Relaxed structures: La3Bi7

The outermost plane of Bi on both faces of a (010) film of La3Bi7 was replaced by As, Sn or Sb. The film has 10 atoms in its cell. They relaxed, at the in-plane lattice that an earlier step gave it.

A (010) film of La3Bi7, about 13 Å thick, relaxed in PBEsol:
10
Lattice="4.8138 0 0 0 4.8446 0 0 0 23.7075" pbc="T T F"
Bi 2.407 0 6.626
La 0 2.422 7.081
Bi 0 0 9.349
Bi 2.407 2.422 9.359
Bi 2.407 0 11.854
La 0 2.422 11.854
Bi 2.407 2.422 14.349
Bi 0 0 14.358
La 0 2.422 16.627
Bi 2.407 0 17.082

A (010) film of La3Bi7, about 13 Å thick, relaxed in r2SCAN:
10
Lattice="4.8138 0 0 0 4.8446 0 0 0 23.7075" pbc="T T F"
Bi 2.407 0 6.413
La 0 2.422 6.947
Bi 0 0 9.284
Bi 2.407 2.422 9.295
Bi 2.407 0 11.854
La 0 2.422 11.854
Bi 0 0 14.424
Bi 2.407 2.422 14.413
La 0 2.422 16.761
Bi 2.407 0 17.295

A (010) film of La3Bi7, about 13 Å thick, with As for the outermost Bi, relaxed in PBEsol:
10
Lattice="4.8138 0 0 0 4.8446 0 0 0 23.4558" pbc="T T F"
As 2.407 0 6.77
La 0 2.422 6.964
Bi 0 0 9.214
Bi 2.407 2.422 9.224
Bi 2.407 0 11.728
La 0 2.422 11.728
Bi 0 0 14.242
Bi 2.407 2.422 14.231
La 0 2.422 16.492
As 2.407 0 16.686

A (010) film of La3Bi7, about 13 Å thick, with As for the outermost Bi, relaxed in r2SCAN:
10
Lattice="4.8138 0 0 0 4.8446 0 0 0 23.4558" pbc="T T F"
As 2.407 0 6.56
La 0 2.422 6.827
Bi 0 0 9.148
Bi 2.407 2.422 9.16
Bi 2.407 0 11.728
La 0 2.422 11.728
Bi 0 0 14.307
Bi 2.407 2.422 14.295
La 0 2.422 16.629
As 2.407 0 16.896

A (010) film of La3Bi7, about 13 Å thick, with Sn for the outermost Bi, relaxed in PBEsol:
10
Lattice="4.8138 0 0 0 4.8446 0 0 0 23.4558" pbc="T T F"
Sn 2.407 0 6.751
La 0 2.422 6.995
Bi 0 0 9.201
Bi 2.407 2.422 9.208
Bi 2.407 0 11.728
La 0 2.422 11.728
Bi 2.407 2.422 14.248
Bi 0 0 14.255
La 0 2.422 16.461
Sn 2.407 0 16.705

A (010) film of La3Bi7, about 13 Å thick, with Sn for the outermost Bi, relaxed in r2SCAN:
10
Lattice="4.8138 0 0 0 4.8446 0 0 0 23.4558" pbc="T T F"
Sn 2.407 0 6.58
La 0 2.422 6.865
Bi 0 0 9.123
Bi 2.407 2.422 9.133
Bi 2.407 0 11.728
La 0 2.422 11.728
Bi 0 0 14.332
Bi 2.407 2.422 14.323
La 0 2.422 16.591
Sn 2.407 0 16.875

A (010) film of La3Bi7, about 13 Å thick, with Sb for the outermost Bi, relaxed in PBEsol:
10
Lattice="4.8138 0 0 0 4.8446 0 0 0 23.4558" pbc="T T F"
Sb 2.407 0 6.597
La 0 2.422 6.944
Bi 0 0 9.218
Bi 2.407 2.422 9.228
Bi 2.407 0 11.728
La 0 2.422 11.728
Bi 0 0 14.238
Bi 2.407 2.422 14.228
La 0 2.422 16.512
Sb 2.407 0 16.858

A (010) film of La3Bi7, about 13 Å thick, with Sb for the outermost Bi, relaxed in r2SCAN:
10
Lattice="4.8138 0 0 0 4.8446 0 0 0 23.4558" pbc="T T F"
Sb 2.407 0 6.389
La 0 2.422 6.809
Bi 0 0 9.154
Bi 2.407 2.422 9.165
Bi 2.407 0 11.728
La 0 2.422 11.728
Bi 0 0 14.302
Bi 2.407 2.422 14.291
La 0 2.422 16.646
Sb 2.407 0 17.067
